Relaxed structures: Ga4As3Sb

In Ga4As3Sb, one Sb atom in 6 (site 2 of 2) was replaced by Se, Te or Bi. All runs used one cell of 48 atoms, in which the atoms and the lattice relaxed.

Ga4As3Sb (Cm), relaxed in r2SCAN+D3(BJ)-ATM:
{"group": "Cm", "cell": {"a": 7.059, "b": 4.075, "c": 26.764, "beta": 95.05}, "sites": [["As", "2a", 0.095, 0.5, 0.785], ["As", "2a", 0.2162, 0.5, 0.1487], ["As", "2a", 0.2212, 0, 0.6638], ["As", "2a", 0.3425, 0, 0.0275], ["As", "2a", 0.4687, 0.5, 0.9063], ["As", "2a", 0.4688, 0, 0.4063], ["Ga", "2a", 0.1256, 0.5, 0.8769], ["Ga", "2a", 0.1256, 0, 0.3769], ["Ga", "2a", 0.2467, 0.5, 0.2401], ["Ga", "2a", 0.2519, 0, 0.7557], ["Ga", "2a", 0.3731, 0, 0.1194], ["Ga", "2a", 0.3781, 0.5, 0.6343], ["Ga", "2a", 0.4992, 0, 0.4977], ["Ga", "2a", 0.4994, 0.5, 0.9981], ["Sb", "2a", 0.0926, 0, 0.2779], ["Sb", "2a", 0.3452, 0.5, 0.5354]]}

Se substituting for Sb (site 2 of 2) in Ga4As3Sb (Cm), 1 in 6, relaxed in r2SCAN:
48
Lattice="-6.14 -3.5455 0.0002 0 -7.091 0.0004 0 -2.3652 26.7123" pbc="T T T"
Ga -2.047 -3.542 0.043
Ga -4.093 -7.087 0.057
Ga 0 -7.087 0.057
As -4.094 -7.09 2.509
As 0 -7.09 2.509
As -2.047 -3.544 2.5
Ga -2.047 -8.272 3.286
Ga -4.092 -4.725 3.286
Ga -0.001 -4.725 3.286
As -2.047 -8.274 5.744
As -4.092 -4.728 5.744
As -0.001 -4.728 5.744
Ga -4.094 -9.455 6.517
Ga -2.047 -5.91 6.519
Ga 0 -2.364 6.516
As -4.093 -9.457 8.983
As -2.047 -5.912 8.986
As 0 -2.366 8.982
Ga -6.139 -10.639 9.754
Ga -4.095 -7.094 9.754
Ga -2.047 -3.546 9.753
Sb -6.134 -10.645 12.417
Sb -4.099 -7.1 12.417
Sb -2.047 -3.545 12.416
Ga -2.047 -8.269 13.414
Ga -4.084 -4.738 13.415
Ga -0.009 -4.738 13.415
As -6.137 -8.273 15.883
As -2.047 -8.283 15.881
As -4.096 -4.728 15.883
Ga -4.094 -9.458 16.62
Ga -2.047 -5.915 16.61
Ga 0 -2.367 16.62
Sb -4.093 -9.455 19.271
Se -2.047 -5.909 19.314
Sb -0.001 -2.364 19.271
Ga -4.049 -7.066 20.31
Ga -0.044 -7.066 20.31
Ga -2.047 -3.596 20.312
As -4.073 -7.078 22.744
As -0.021 -7.078 22.744
As -2.047 -3.566 22.745
Ga -6.131 -8.266 23.53
Ga -2.047 -8.28 23.532
Ga -4.102 -4.72 23.53
As -6.134 -8.268 25.98
As -2.047 -8.277 25.981
As -4.099 -4.722 25.979

Se substituting for Sb (site 2 of 2) in Ga4As3Sb (Cm), 1 in 6, relaxed in PBEsol:
48
Lattice="-6.1312 -3.5397 0.0005 0 -7.0793 0.0011 0 -2.3638 26.6226" pbc="T T T"
Ga -2.044 -3.536 0.036
Ga -4.088 -7.076 0.057
Ga 0 -7.076 0.057
As -4.088 -7.079 2.506
As 0 -7.079 2.506
As -2.044 -3.538 2.491
Ga -2.044 -8.259 3.272
Ga -4.085 -4.717 3.271
Ga -0.002 -4.717 3.271
As -2.044 -8.261 5.727
As -4.086 -4.721 5.727
As -0.002 -4.721 5.727
Ga -4.088 -9.44 6.495
Ga -2.044 -5.901 6.499
Ga 0 -2.36 6.494
As -4.088 -9.441 8.957
As -2.044 -5.903 8.965
As 0 -2.362 8.956
Ga -6.129 -10.622 9.721
Ga -4.09 -7.082 9.72
Ga -2.044 -3.539 9.718
Sb -6.123 -10.63 12.375
Sb -4.096 -7.091 12.374
Sb -2.044 -3.537 12.372
Ga -2.044 -8.252 13.372
Ga -4.075 -4.733 13.373
Ga -0.013 -4.733 13.373
As -6.129 -8.262 15.835
As -2.044 -8.268 15.834
As -4.089 -4.722 15.835
Ga -4.088 -9.444 16.567
Ga -2.044 -5.906 16.565
Ga 0.001 -2.365 16.566
Sb -4.087 -9.441 19.206
Se -2.044 -5.901 19.235
Sb 0 -2.362 19.205
Ga -4.039 -7.054 20.237
Ga -0.048 -7.054 20.237
Ga -2.044 -3.596 20.238
As -4.065 -7.068 22.669
As -0.022 -7.068 22.669
As -2.044 -3.566 22.67
Ga -6.12 -8.254 23.449
Ga -2.044 -8.272 23.45
Ga -4.098 -4.714 23.448
As -6.124 -8.256 25.895
As -2.044 -8.268 25.896
As -4.094 -4.717 25.894

Se substituting for Sb (site 2 of 2) in Ga4As3Sb (Cm), 1 in 6, relaxed in r2SCAN+D3(BJ)-ATM:
48
Lattice="-6.1146 -3.531 0.0002 0 -7.062 0.0004 0 -2.3554 26.6097" pbc="T T T"
Ga -2.038 -3.527 0.042
Ga -4.077 -7.059 0.057
Ga 0 -7.059 0.057
As -4.077 -7.061 2.5
As 0 -7.061 2.5
As -2.038 -3.529 2.491
Ga -2.038 -8.238 3.274
Ga -4.075 -4.706 3.274
Ga -0.001 -4.706 3.274
As -2.038 -8.24 5.723
As -4.075 -4.708 5.723
As -0.001 -4.708 5.723
Ga -4.077 -9.416 6.492
Ga -2.038 -5.886 6.494
Ga 0 -2.354 6.492
As -4.076 -9.418 8.948
As 0 -2.356 8.948
As -2.038 -5.888 8.952
Ga -6.113 -10.595 9.718
Ga -4.078 -7.064 9.718
Ga -2.038 -3.531 9.716
Sb -6.108 -10.602 12.368
Sb -4.083 -7.071 12.368
Sb -2.038 -3.529 12.366
Ga -2.038 -8.234 13.364
Ga -4.066 -4.719 13.366
Ga -0.01 -4.719 13.366
As -6.113 -8.24 15.823
As -2.038 -8.247 15.821
As -4.078 -4.709 15.823
Ga -4.077 -9.419 16.554
Ga -2.038 -5.891 16.553
Ga 0 -2.357 16.554
Sb -4.076 -9.416 19.194
Se -2.038 -5.885 19.233
Sb -0.001 -2.354 19.194
Ga -4.031 -7.037 20.231
Ga -0.045 -7.037 20.231
Ga -2.038 -3.583 20.233
As -4.056 -7.049 22.657
As -0.021 -7.049 22.657
As -2.038 -3.552 22.658
Ga -6.105 -8.232 23.439
Ga -2.038 -8.247 23.441
Ga -4.086 -4.701 23.439
As -6.109 -8.234 25.88
As -2.038 -8.243 25.881
As -4.082 -4.703 25.88

Te substituting for Sb (site 2 of 2) in Ga4As3Sb (Cm), 1 in 6, relaxed in r2SCAN:
48
Lattice="-6.1634 -3.5586 0.0007 0 -7.1171 0.0015 0.0001 -2.378 26.7615" pbc="T T T"
Ga -4.109 -7.114 0.08
Ga 0 -7.114 0.08
Ga -2.055 -3.556 0.074
As -4.109 -7.117 2.532
As 0 -7.117 2.532
As -2.055 -3.559 2.528
Ga -2.055 -8.303 3.295
Ga -4.109 -4.744 3.294
Ga 0 -4.744 3.294
As -2.054 -8.305 5.755
As -4.108 -4.747 5.754
As 0 -4.747 5.754
Ga -4.109 -9.491 6.522
Ga -2.054 -5.933 6.522
Ga 0 -2.374 6.521
As -4.109 -9.492 8.992
As -2.054 -5.934 8.992
As 0 -2.375 8.99
Ga -4.109 -7.12 9.747
Ga 0 -7.12 9.747
Ga -2.054 -3.561 9.745
Sb -4.109 -7.123 12.413
Sb 0 -7.123 12.413
Sb -2.054 -3.565 12.412
Ga -2.054 -8.31 13.402
Ga -4.108 -4.751 13.401
Ga 0 -4.751 13.401
As -6.15 -8.3 15.874
As -2.054 -8.324 15.873
As -4.121 -4.742 15.873
Ga -2.054 -5.938 16.519
Ga -4.109 -9.496 16.632
Ga 0 -2.379 16.631
Sb -4.109 -9.492 19.303
Te -2.054 -5.933 19.318
Sb 0 -2.374 19.302
Ga -6.111 -10.708 20.407
Ga -4.162 -7.149 20.406
Ga -2.054 -3.499 20.406
As -4.099 -7.115 22.834
As -0.01 -7.115 22.834
As -2.055 -3.573 22.834
Ga -6.157 -8.303 23.614
Ga -2.055 -8.314 23.614
Ga -4.116 -4.744 23.613
As -6.162 -8.306 26.06
As -2.055 -8.309 26.06
As -4.111 -4.747 26.059

Te substituting for Sb (site 2 of 2) in Ga4As3Sb (Cm), 1 in 6, relaxed in PBEsol:
48
Lattice="-6.1493 -3.5503 0.0009 0 -7.1006 0.0018 0.0002 -2.3736 26.7017" pbc="T T T"
Ga -4.099 -7.098 0.08
Ga 0 -7.098 0.08
Ga -2.05 -3.547 0.072
As -4.1 -7.101 2.529
As 0 -7.101 2.529
As -2.05 -3.55 2.524
Ga -2.05 -8.284 3.287
Ga -4.099 -4.733 3.287
Ga -0.001 -4.733 3.287
As -2.05 -8.287 5.744
As -4.099 -4.736 5.743
As -0.001 -4.736 5.743
Ga -4.1 -9.469 6.509
Ga -2.05 -5.919 6.509
Ga 0 -2.368 6.507
As -4.1 -9.47 8.974
As -2.05 -5.92 8.975
As 0 -2.37 8.972
Ga -4.1 -7.103 9.727
Ga 0 -7.103 9.727
Ga -2.05 -3.552 9.725
Sb -4.1 -7.108 12.383
Sb 0 -7.108 12.383
Sb -2.05 -3.557 12.382
Ga -2.05 -8.29 13.374
Ga -4.098 -4.741 13.373
Ga -0.002 -4.741 13.374
As -6.137 -8.282 15.84
As -2.05 -8.305 15.84
As -4.113 -4.731 15.839
Ga -2.05 -5.924 16.49
Ga -4.1 -9.474 16.594
Ga 0 -2.374 16.593
Sb -4.099 -9.47 19.253
Te -2.049 -5.92 19.268
Sb 0 -2.37 19.251
Ga -6.098 -10.683 20.359
Ga -4.15 -7.132 20.358
Ga -2.049 -3.495 20.358
As -4.088 -7.1 22.784
As -0.011 -7.1 22.785
As -2.049 -3.569 22.784
Ga -6.141 -8.284 23.558
Ga -2.049 -8.298 23.559
Ga -4.107 -4.734 23.558
As -6.147 -8.287 26.003
As -2.049 -8.291 26.003
As -4.101 -4.737 26.002

Te substituting for Sb (site 2 of 2) in Ga4As3Sb (Cm), 1 in 6, relaxed in r2SCAN+D3(BJ)-ATM:
48
Lattice="-6.1388 -3.5444 0.0009 0 -7.0888 0.0017 0 -2.3695 26.6525" pbc="T T T"
Ga -4.093 -7.087 0.08
Ga 0 -7.087 0.08
Ga -2.046 -3.542 0.073
As -4.093 -7.089 2.523
As 0 -7.089 2.523
As -2.046 -3.545 2.518
Ga -2.046 -8.27 3.282
Ga -4.092 -4.725 3.281
Ga 0 -4.725 3.281
As -2.046 -8.273 5.733
As -4.092 -4.728 5.732
As 0 -4.728 5.732
Ga -4.093 -9.453 6.496
Ga -2.046 -5.909 6.496
Ga 0 -2.364 6.494
As -4.093 -9.454 8.956
As -2.046 -5.91 8.956
As 0 -2.366 8.955
Ga -4.093 -7.091 9.707
Ga 0 -7.091 9.707
Ga -2.046 -3.546 9.706
Sb -4.093 -7.095 12.362
Sb 0 -7.095 12.362
Sb -2.046 -3.551 12.36
Ga -2.046 -8.276 13.349
Ga -4.092 -4.732 13.348
Ga -0.001 -4.732 13.348
As -6.126 -8.268 15.811
As -2.046 -8.291 15.811
As -4.105 -4.723 15.81
Ga -2.046 -5.914 16.452
Ga -4.093 -9.458 16.564
Ga 0 -2.369 16.562
Sb -4.092 -9.455 19.221
Te -2.046 -5.91 19.234
Sb 0 -2.366 19.22
Ga -6.087 -10.666 20.323
Ga -4.144 -7.121 20.322
Ga -2.046 -3.488 20.322
As -4.082 -7.088 22.742
As -0.01 -7.088 22.742
As -2.046 -3.562 22.741
Ga -6.132 -8.271 23.517
Ga -2.046 -8.283 23.517
Ga -4.099 -4.727 23.516
As -6.137 -8.274 25.954
As -2.046 -8.277 25.954
As -4.094 -4.729 25.953

Bi substituting for Sb (site 2 of 2) in Ga4As3Sb (Cm), 1 in 6, relaxed in r2SCAN:
48
Lattice="-6.1461 -3.5484 0.0001 0 -7.0968 0.0002 0 -2.3665 26.8218" pbc="T T T"
Ga -4.097 -7.097 0.064
Ga 0 -7.097 0.064
Ga -2.049 -3.548 0.07
As -4.097 -7.097 2.522
As 0 -7.097 2.522
As -2.049 -3.549 2.526
Ga -6.145 -8.28 3.308
Ga -2.049 -8.279 3.308
Ga -4.098 -4.731 3.308
As -2.049 -8.28 5.767
As -4.098 -4.732 5.767
As 0.001 -4.732 5.767
Ga -2.049 -5.914 6.55
Ga -4.097 -9.463 6.552
Ga 0 -2.366 6.552
As -4.097 -9.463 9.013
As -2.049 -5.914 9.009
As 0 -2.366 9.013
Ga -4.096 -7.096 9.797
Ga -0.001 -7.096 9.797
Ga -2.049 -3.55 9.797
Sb -4.093 -7.095 12.448
Sb -0.004 -7.095 12.448
Sb -2.049 -3.554 12.448
Ga -6.14 -8.276 13.448
Ga -2.049 -8.287 13.448
Ga -4.104 -4.728 13.448
As -6.139 -8.276 15.898
As -2.049 -8.288 15.898
As -4.105 -4.727 15.898
Ga -2.049 -5.914 16.643
Ga -4.097 -9.463 16.7
Ga 0 -2.366 16.7
Sb -4.097 -9.463 19.363
Bi -2.049 -5.915 19.355
Sb 0 -2.366 19.363
Ga -6.106 -10.669 20.414
Ga -4.137 -7.12 20.414
Ga -2.049 -3.503 20.414
As -6.142 -10.648 22.855
As -4.102 -7.1 22.855
As -2.049 -3.544 22.855
Ga -2.049 -8.279 23.643
Ga -4.096 -4.732 23.643
Ga -0.001 -4.732 23.643
As -2.049 -8.278 26.1
As -4.095 -4.733 26.101
As -0.002 -4.733 26.101

Bi substituting for Sb (site 2 of 2) in Ga4As3Sb (Cm), 1 in 6, relaxed in PBEsol:
48
Lattice="-6.1351 -3.542 0.0002 0 -7.0841 0.0004 0 -2.3629 26.7563" pbc="T T T"
Ga -4.09 -7.084 0.069
Ga 0 -7.084 0.069
Ga -2.045 -3.542 0.075
As -4.09 -7.084 2.523
As 0 -7.084 2.523
As -2.045 -3.542 2.527
Ga -6.134 -8.265 3.297
Ga -2.045 -8.264 3.297
Ga -4.091 -4.723 3.297
As -6.134 -8.265 5.753
As -2.045 -8.265 5.753
As -4.091 -4.723 5.753
Ga -4.09 -9.446 6.525
Ga -2.045 -5.904 6.522
Ga 0 -2.362 6.524
As -4.09 -9.446 8.986
As -2.045 -5.904 8.981
As 0 -2.362 8.986
Ga -4.089 -7.084 9.76
Ga -0.001 -7.084 9.76
Ga -2.045 -3.544 9.761
Sb -4.085 -7.082 12.406
Sb -0.005 -7.082 12.406
Sb -2.045 -3.549 12.406
Ga -6.128 -8.262 13.41
Ga -2.045 -8.274 13.41
Ga -4.097 -4.72 13.41
As -6.127 -8.261 15.856
As -2.045 -8.275 15.856
As -4.098 -4.719 15.856
Ga -2.045 -5.904 16.594
Ga -4.09 -9.446 16.654
Ga 0 -2.362 16.654
Sb -4.09 -9.447 19.31
Bi -2.045 -5.905 19.301
Sb 0 -2.362 19.31
Ga -6.094 -10.651 20.379
Ga -4.131 -7.109 20.379
Ga -2.045 -3.496 20.379
As -6.13 -10.63 22.813
As -4.095 -7.088 22.813
As -2.045 -3.538 22.813
Ga -2.045 -8.265 23.598
Ga -4.089 -4.725 23.598
Ga -0.001 -4.725 23.598
As -2.045 -8.263 26.049
As -4.088 -4.726 26.049
As -0.002 -4.726 26.049

Bi substituting for Sb (site 2 of 2) in Ga4As3Sb (Cm), 1 in 6, relaxed in r2SCAN+D3(BJ)-ATM:
48
Lattice="-6.1211 -3.5339 0.0001 0 -7.0678 0.0002 0 -2.3568 26.7181" pbc="T T T"
Ga -4.081 -7.068 0.064
Ga 0 -7.068 0.064
Ga -2.04 -3.534 0.069
As -4.081 -7.068 2.513
As 0 -7.068 2.513
As -2.04 -3.534 2.517
Ga -6.12 -8.246 3.295
Ga -2.04 -8.245 3.295
Ga -4.081 -4.712 3.295
As -2.04 -8.246 5.745
As -4.081 -4.712 5.745
As 0.001 -4.712 5.745
Ga -4.081 -9.424 6.526
Ga -2.04 -5.89 6.524
Ga 0 -2.356 6.526
As -4.081 -9.424 8.978
As -2.04 -5.89 8.974
As 0 -2.356 8.978
Ga -4.08 -7.067 9.758
Ga -0.001 -7.067 9.758
Ga -2.04 -3.535 9.758
Sb -4.076 -7.066 12.397
Sb -0.004 -7.066 12.397
Sb -2.04 -3.539 12.397
Ga -2.04 -8.253 13.397
Ga -6.115 -8.243 13.397
Ga -4.087 -4.709 13.397
As -2.04 -8.255 15.838
As -6.114 -8.242 15.838
As -4.088 -4.708 15.838
Ga -4.081 -9.424 16.635
Ga -2.04 -5.89 16.577
Ga 0 -2.357 16.635
Sb -4.081 -9.424 19.286
Bi -2.04 -5.891 19.277
Sb 0 -2.357 19.286
Ga -6.081 -10.625 20.337
Ga -4.12 -7.091 20.337
Ga -2.04 -3.489 20.337
As -6.117 -10.605 22.768
As -4.085 -7.071 22.768
As -2.04 -3.529 22.768
Ga -2.04 -8.245 23.552
Ga -4.08 -4.713 23.552
Ga -0.001 -4.713 23.552
As -2.04 -8.244 26
As -4.079 -4.714 26
As -0.002 -4.714 26
